Orthorhombic ZrV4N5 from first principles

This crystal was built from ZrTi4N5 (Immm; itself made from TiN by substitution) by replacing Ti by V.

The geometry is from r2SCAN (VASP, 520 eV cutoff) under symmetry constraints. Values from PBEsol (VASP) and the machine-learned potential PET-OMAD-S follow a separate relaxation.

Computing times, on virtual CPUs of a shared AMD EPYC server
Method | k-points | One run
r2SCAN (VASP) | 10×10×10 | not given
r2SCAN (GPAW) | 10×10×10 | 63 min on 8 CPUs
PBEsol (VASP) | 10×10×10 | not given
PET-OMAD-S | n/a | under 1 s on 1 CPU
One run is the wall time to compute the 10-atom cell from scratch, at fixed geometry with those k-points, plus any analysis of its bands, orbitals and charges, which differs between methods.

A machine-learned potential finds that this structure, once disturbed, distorts and gains at least 18 meV per atom. The density of states is a broadened average over interpolated bands, and can be 20% or more from the value at the Fermi level itself.

The crystal is orthorhombic (Immm). Its primitive cell in POSCAR format:
ZrV4N5
1.0
-2.99 0 0
0 4.2196 0
1.495 -2.1098 -7.4881
N V Zr
5 4 1
Direct
0 0.5 0
0.608 0.108 0.2159
0.2031 0.7031 0.4061
0.7969 0.2969 0.5939
0.392 0.892 0.7841
0.6126 0.6126 0.2251
0.1998 0.1998 0.3997
0.8002 0.8002 0.6003
0.3874 0.3874 0.7749
0 0 0

Formation energy (eV/atom): r2SCAN gives −1.279, PBEsol gives −1.280, PET-OMAD-S gives −1.284
Volume per atom (Å³): r2SCAN gives 9.45, PBEsol gives 9.22, PET-OMAD-S gives 9.21
Density of states at E_F (states/eV per atom): r2SCAN gives 0.67, PBEsol gives 0.71

It has no band gap in r2SCAN, and the states at the Fermi level are mainly V d.

At 0 K, PET-OMAD-S finds it unstable, with imaginary vibration at the zone centre (down to 179i cm⁻¹).